Relaxed structures: ScBiO2Te

In ScBiO2Te, every Sc atom was replaced by Al, Ga or Y. Each began in the structure of ScBiO2Te, and the atoms and the lattice relaxed within its symmetry.

ScBiO2Te (I4mm), relaxed in PBE (Quantum ESPRESSO):
{"group": "I4mm", "cell": {"a": 3.868, "c": 12.492}, "sites": [["Bi", "2a", 0, 0, 0.6524], ["O", "4b", 0, 0.5, 0.2612], ["Sc", "2a", 0, 0, 0.331], ["Te", "2a", 0, 0, 0.9942]]}

AlBiO2Te (I4mm), unstable to distortion according to a learned potential, relaxed in PBE (Quantum ESPRESSO):
{"group": "I4mm", "cell": {"a": 3.798, "c": 13.736}, "sites": [["Al", "2a", 0, 0, 0.28], ["Bi", "2a", 0, 0, 0.6485], ["O", "4b", 0, 0.5, 0.2705], ["Te", "2a", 0, 0, 0.0306]]}

GaBiO2Te (I4mm), unstable to distortion according to a learned potential, relaxed in PBE (Quantum ESPRESSO):
{"group": "I4mm", "cell": {"a": 3.78, "c": 12.684}, "sites": [["Bi", "2a", 0, 0, 0.6547], ["Ga", "2a", 0, 0, 0.3311], ["O", "4b", 0, 0.5, 0.2625], ["Te", "2a", 0, 0, 0.9891]]}

YBiO2Te (I4mm), relaxed in PBE (Quantum ESPRESSO):
{"group": "I4mm", "cell": {"a": 3.979, "c": 12.704}, "sites": [["Bi", "2a", 0, 0, 0.656], ["O", "4b", 0, 0.5, 0.2544], ["Te", "2a", 0, 0, 0.9952], ["Y", "2a", 0, 0, 0.34]]}

GaBiO2Te (I4mm), held on the lattice of ScBiO2Te, relaxed in PBE (Quantum ESPRESSO) (doubtful):
{"group": "I4mm", "cell": {"a": 3.869, "c": 12.488}, "sites": [["Bi", "2a", 0, 0, 0.6541], ["Ga", "2a", 0, 0, 0.327], ["O", "4b", 0, 0.5, 0.263], ["Te", "2a", 0, 0, 0.9929]]}
